Relaxed structures: Na6CdCl8

In Na6CdCl8, every Cl atom was replaced by Br or I. Each began in the structure of Na6CdCl8, and the atoms and the lattice relaxed within its symmetry.

Na6CdCl8 (Fm-3m), relaxed in PBEsol:
{"group": "Fm-3m", "cell": {"a": 11.202}, "sites": [["Cd", "4a", 0, 0, 0], ["Cl", "8c", 0.25, 0.25, 0.25], ["Cl", "24e", 0, 0, 0.2346], ["Na", "24d", 0, 0.25, 0.25]]}

Na6CdBr8 (Fm-3m), held on the lattice of Na6CdCl8, relaxed in PBEsol:
{"group": "Fm-3m", "cell": {"a": 11.202}, "sites": [["Br", "8c", 0.25, 0.25, 0.25], ["Br", "24e", 0, 0, 0.2461], ["Cd", "4a", 0, 0, 0], ["Na", "24d", 0, 0.25, 0.25]]}
